Relaxed structures: Co3Cu3S8

One point defect at a time was put into Co3Cu3S8: S vacancy (next to 2 Co and 2 Cu); Co vacancy; Cu-on-Co antisite. The perfect cell has 28 atoms. Its lattice was held, and the atoms relaxed.

Co3Cu3S8 (R-3m), relaxed in r2SCAN:
{"group": "R-3m", "cell": {"a": 6.663, "c": 16.762}, "sites": [["Co", "9d", 0, 0.5, 0.5], ["Cu", "3a", 0, 0, 0], ["Cu", "6c", 0, 0, 0.3736], ["S", "6c", 0, 0, 0.2378], ["S", "18h", 0.0266, 0.5133, 0.7578]]}

Co3Cu3S8 (R-3m), relaxed in r2SCAN+rVV10:
{"group": "R-3m", "cell": {"a": 6.639, "c": 16.699}, "sites": [["Co", "9d", 0, 0.5, 0.5], ["Cu", "3a", 0, 0, 0], ["Cu", "6c", 0, 0, 0.3734], ["S", "6c", 0, 0, 0.238], ["S", "18h", 0.0261, 0.513, 0.7576]]}

A neutral S vacancy (next to 2 Co and 2 Cu) in Co3Cu3S8 (R-3m), 28-atom cell, relaxed in r2SCAN:
27
Lattice="-6.6634 0 0 -3.3317 -5.7707 0 3.3317 -1.9236 11.1744" pbc="T T T"
Cu -3.336 -1.921 0.668
S -3.345 -3.995 1.516
S -5.132 -0.884 1.534
S -1.545 -0.877 1.516
S -6.673 -3.841 1.605
Co -5.012 -4.801 2.785
Co -1.677 -4.793 2.795
Co -0.019 -1.922 2.795
S -3.342 -5.765 3.964
S -1.621 -2.911 4.012
S -6.668 -5.565 4.107
S -5.178 -2.984 4.107
Cu -3.38 -1.896 4.905
Cu -0.034 -3.827 5.597
Cu -2.95 -5.991 6.102
S -1.457 -4.751 7.127
S 0.055 -2.133 7.127
S -3.339 -1.919 7.193
Co -1.658 -2.89 8.368
Co -0.104 -5.819 8.476
Co 1.656 -2.771 8.476
S 0.014 -3.855 9.548
S -5.133 -6.795 9.608
S -3.345 -3.699 9.608
S -1.571 -6.787 9.698
Cu -3.365 -5.751 10.506
Cu -0.005 -7.692 11.168

A neutral S vacancy (next to 2 Co and 2 Cu) in Co3Cu3S8 (R-3m), 28-atom cell, relaxed in PBEsol:
27
Lattice="-6.5973 0 0 -3.2986 -5.7134 0 3.2986 -1.9045 11.0501" pbc="T T T"
Cu -3.299 -1.904 0.651
S -3.303 -3.958 1.504
S -5.084 -0.874 1.515
S -1.523 -0.874 1.504
S -6.6 -3.808 1.603
Co -4.95 -4.76 2.746
Co -1.648 -4.751 2.762
Co -0.008 -1.911 2.762
S -3.298 -5.714 3.9
S -1.588 -2.892 3.97
S -6.593 -5.511 4.05
S -5.121 -2.962 4.05
Cu -3.343 -1.879 4.852
Cu -0.027 -3.793 5.546
Cu -2.932 -5.925 6.029
S -1.444 -4.703 7.057
S 0.052 -2.111 7.057
S -3.308 -1.899 7.117
Co -1.64 -2.862 8.271
Co -0.123 -5.763 8.394
Co 1.631 -2.725 8.394
S 0.015 -3.817 9.427
S -5.087 -6.725 9.485
S -3.317 -3.659 9.485
S -1.581 -6.705 9.614
Cu -3.358 -5.679 10.407
Cu -0.009 -7.613 11.029

A neutral S vacancy (next to 2 Co and 2 Cu) in Co3Cu3S8 (R-3m), 28-atom cell, relaxed in r2SCAN+rVV10:
27
Lattice="-6.6388 0 0 -3.3194 -5.7494 0 3.3194 -1.9165 11.1329" pbc="T T T"
Cu -3.323 -1.914 0.659
S -3.331 -3.977 1.507
S -5.11 -0.883 1.525
S -1.541 -0.876 1.507
S -6.648 -3.828 1.597
Co -4.993 -4.783 2.773
Co -1.67 -4.776 2.786
Co -0.018 -1.916 2.786
S -3.333 -5.742 3.954
S -1.613 -2.902 4.003
S -6.642 -5.549 4.094
S -5.154 -2.972 4.094
Cu -3.366 -1.89 4.889
Cu -0.029 -3.816 5.581
Cu -2.967 -5.953 6.09
S -1.458 -4.733 7.099
S 0.051 -2.12 7.099
S -3.326 -1.913 7.161
Co -1.652 -2.879 8.337
Co -0.099 -5.795 8.439
Co 1.649 -2.766 8.439
S 0.015 -3.841 9.514
S -5.109 -6.767 9.572
S -3.333 -3.691 9.572
S -1.564 -6.763 9.661
Cu -3.349 -5.732 10.472
Cu -3.322 -1.915 11.123

A neutral Co vacancy in Co3Cu3S8 (R-3m), 28-atom cell, relaxed in r2SCAN:
{"group": "C2/m", "cell": {"a": 11.541, "b": 6.663, "c": 11.818, "beta": 109.0}, "sites": [["Co", "2a", 0, 0, 0], ["Co", "4e", 0.25, 0.25, 0], ["Co", "4f", 0.25, 0.25, 0.5], ["Cu", "4i", 0.0527, 0, 0.6881], ["Cu", "4i", 0.0642, 0.5, 0.1847], ["Cu", "4i", 0.2419, 0.5, 0.7544], ["S", "4i", 0.1301, 0, 0.8907], ["S", "4i", 0.1403, 0.5, 0.8833], ["S", "4i", 0.1607, 0, 0.3751], ["S", "4i", 0.1659, 0.5, 0.3777], ["S", "8j", 0.0832, 0.2547, 0.5715], ["S", "8j", 0.1277, 0.2314, 0.1106]]}

A neutral Co vacancy in Co3Cu3S8 (R-3m), 28-atom cell, relaxed in PBEsol:
{"group": "C2/m", "cell": {"a": 11.427, "b": 6.597, "c": 11.688, "beta": 109.02}, "sites": [["Co", "2a", 0, 0, 0], ["Co", "4e", 0.25, 0.25, 0], ["Co", "4f", 0.25, 0.25, 0.5], ["Cu", "4i", 0.0538, 0, 0.688], ["Cu", "4i", 0.065, 0.5, 0.1839], ["Cu", "4i", 0.2357, 0.5, 0.748], ["S", "4i", 0.1304, 0, 0.8918], ["S", "4i", 0.1399, 0.5, 0.8846], ["S", "4i", 0.1587, 0, 0.3768], ["S", "4i", 0.163, 0.5, 0.3792], ["S", "8j", 0.0871, 0.2581, 0.5744], ["S", "8j", 0.1293, 0.2283, 0.1118]]}

A neutral Co vacancy in Co3Cu3S8 (R-3m), 28-atom cell, relaxed in r2SCAN+rVV10:
{"group": "C2/m", "cell": {"a": 11.499, "b": 6.639, "c": 11.774, "beta": 109.0}, "sites": [["Co", "2a", 0, 0, 0], ["Co", "4e", 0.25, 0.25, 0], ["Co", "4f", 0.25, 0.25, 0.5], ["Cu", "4i", 0.0532, 0, 0.6882], ["Cu", "4i", 0.0644, 0.5, 0.1846], ["Cu", "4i", 0.2395, 0.5, 0.7524], ["S", "4i", 0.1301, 0, 0.8904], ["S", "4i", 0.1397, 0.5, 0.8834], ["S", "4i", 0.1598, 0, 0.375], ["S", "4i", 0.1648, 0.5, 0.3777], ["S", "8j", 0.084, 0.2559, 0.5724], ["S", "8j", 0.1282, 0.2308, 0.1115]]}

A neutral Cu-on-Co antisite in Co3Cu3S8 (R-3m), 28-atom cell, relaxed in r2SCAN:
{"group": "C2/m", "cell": {"a": 11.541, "b": 6.663, "c": 11.818, "beta": 109.0}, "sites": [["Co", "2a", 0, 0, 0], ["Co", "4e", 0.25, 0.25, 0], ["Co", "4f", 0.25, 0.25, 0.5], ["Cu", "2d", 0, 0.5, 0.5], ["Cu", "4i", 0.0622, 0.5, 0.1882], ["Cu", "4i", 0.0646, 0, 0.6906], ["Cu", "4i", 0.2479, 0, 0.2489], ["S", "4i", 0.1309, 0, 0.8938], ["S", "4i", 0.1383, 0.5, 0.3898], ["S", "4i", 0.1407, 0, 0.3863], ["S", "4i", 0.1426, 0.5, 0.8873], ["S", "8j", 0.1276, 0.2298, 0.1131], ["S", "8j", 0.1328, 0.2639, 0.6171]]}

A neutral Cu-on-Co antisite in Co3Cu3S8 (R-3m), 28-atom cell, relaxed in PBEsol:
{"group": "C2/m", "cell": {"a": 11.427, "b": 6.597, "c": 11.688, "beta": 109.02}, "sites": [["Co", "2a", 0, 0, 0], ["Co", "4e", 0.25, 0.25, 0], ["Co", "4f", 0.25, 0.25, 0.5], ["Cu", "2d", 0, 0.5, 0.5], ["Cu", "4i", 0.0625, 0.5, 0.1877], ["Cu", "4i", 0.0645, 0, 0.6915], ["Cu", "4i", 0.2482, 0, 0.2493], ["S", "4i", 0.1312, 0, 0.8949], ["S", "4i", 0.1398, 0.5, 0.3895], ["S", "4i", 0.1413, 0, 0.3872], ["S", "4i", 0.1429, 0.5, 0.888], ["S", "8j", 0.1278, 0.2288, 0.1126], ["S", "8j", 0.1327, 0.2643, 0.6167]]}

A neutral Cu-on-Co antisite in Co3Cu3S8 (R-3m), 28-atom cell, relaxed in r2SCAN+rVV10:
{"group": "C2/m", "cell": {"a": 11.499, "b": 6.639, "c": 11.774, "beta": 109.0}, "sites": [["Co", "2a", 0, 0, 0], ["Co", "4e", 0.25, 0.25, 0], ["Co", "4f", 0.25, 0.25, 0.5], ["Cu", "2d", 0, 0.5, 0.5], ["Cu", "4i", 0.0621, 0.5, 0.1885], ["Cu", "4i", 0.0645, 0, 0.691], ["Cu", "4i", 0.2478, 0, 0.2489], ["S", "4i", 0.1308, 0, 0.8936], ["S", "4i", 0.1381, 0.5, 0.3896], ["S", "4i", 0.1404, 0, 0.3862], ["S", "4i", 0.1424, 0.5, 0.887], ["S", "8j", 0.1275, 0.2303, 0.1133], ["S", "8j", 0.1326, 0.2636, 0.6173]]}
